Relaxed structures: AlN

In AlN, every N atom was replaced by P or As. Each began in the structure of AlN, and the atoms and the lattice relaxed within its symmetry.

AlAs (P42/mnm), relaxed in PBEsol (Quantum ESPRESSO):
{"group": "P4_2/mnm", "cell": {"a": 6.895, "c": 4.031}, "sites": [["Al", "4f", 0.1724, 0.1724, 0], ["As", "4g", 0.1863, 0.8137, 0]]}
